Relaxed structures: MgZnGa4O8

One point defect at a time was put into MgZnGa4O8: O vacancy (next to 3 Ga and 1 Zn); Ga vacancy; Zn-on-Ga antisite. The perfect cell has 28 atoms. Its lattice was held, and the atoms relaxed.

A neutral O vacancy (next to 3 Ga and 1 Zn) in MgZnGa4O8 (F-43m), 28-atom cell, relaxed in PBEsol (VASP):
27
Lattice="4.1792 -4.1792 0 4.1792 4.1792 0 0 0 8.3584" pbc="T T T"
Zn 4.188 -0.009 0.007
Ga 1.055 -1.055 1.049
O 0.974 0.934 0.957
O 3.245 3.206 0.957
Ga 3.168 -3.168 1.07
O 3.064 -1.175 1.171
O 5.354 1.115 1.171
Mg 2.097 2.082 2.102
O 1.144 -1.144 3.049
Ga 3.135 -1.049 3.166
O 5.134 -0.955 3.234
O 3.243 0.936 3.224
Ga 5.228 1.044 3.166
Zn 3.979 -3.979 3.99
O 3.232 -0.95 5.141
O 5.129 0.947 5.141
Ga 5.225 -1.046 5.228
Ga 3.124 1.055 5.206
O 5.294 -3.043 5.297
O 7.222 -1.115 5.297
Mg 2.094 -2.094 6.271
O 5.327 -1.147 7.229
O 3.044 1.135 7.215
Ga 1.039 1.028 7.302
Ga 3.151 3.14 7.302
O 3.23 -3.23 7.434
O 0.963 -0.963 7.422

A neutral Ga vacancy in MgZnGa4O8 (F-43m), 28-atom cell, spin-polarized, relaxed in PBEsol (VASP):
27
Lattice="4.1792 -4.1792 0 4.1792 4.1792 0 0 0 8.3584" pbc="T T T"
Zn 4.182 0.003 0.04
Ga 3.159 -3.148 1.012
Ga 1.031 -1.02 1.012
O 3.214 3.214 0.972
O 3.039 -1.14 1.125
O 0.899 0.899 1.102
O 5.315 1.136 1.181
Mg 2.087 2.087 2.097
O 3.04 -3.032 3.05
O 1.148 -1.14 3.05
Ga 3.14 -1.039 3.144
Ga 5.215 1.036 3.136
O 5.119 -0.951 3.22
O 3.228 0.94 3.22
Zn 0.006 0.006 4.188
O 3.233 -0.947 5.144
O 5.133 0.954 5.081
Ga 5.216 -1.049 5.234
Ga 3.13 1.037 5.234
O 1.183 1.183 5.167
O 3.05 3.05 5.298
Mg 6.257 2.078 6.224
O 5.377 -0.926 7.189
O 3.253 1.197 7.189
Ga 3.149 3.149 7.33
O 7.209 0.893 7.44
O 5.072 3.03 7.44

A neutral Zn-on-Ga antisite in MgZnGa4O8 (F-43m), 28-atom cell, spin-polarized, relaxed in PBEsol (VASP):
28
Lattice="4.1792 -4.1792 0 4.1792 4.1792 0 0 0 8.3584" pbc="T T T"
Zn 4.179 0 0.006
O 0.934 0.934 0.999
Ga 7.318 1.034 1.036
Ga 5.213 3.139 1.036
O 3.22 3.22 0.96
O 3.04 -1.14 1.14
O 5.315 1.136 1.153
Mg 2.088 2.088 2.095
O 3.039 -3.037 3.043
O 1.142 -1.14 3.043
Ga 3.141 -1.038 3.139
Ga 5.219 1.04 3.138
O 5.129 -0.949 3.225
O 3.23 0.95 3.225
Zn 4.179 4.179 4.177
O 3.23 -0.949 5.131
O 5.135 0.956 5.116
Ga 5.222 -1.034 5.217
Ga 3.145 1.043 5.217
O 1.153 1.153 5.272
O 3.043 3.043 5.311
Mg 6.268 2.089 6.262
O 5.331 -1.089 7.205
O 3.09 1.152 7.205
Zn 1.041 1.041 7.318
Ga 3.143 3.143 7.323
O 7.354 0.936 7.422
O 5.115 3.175 7.422
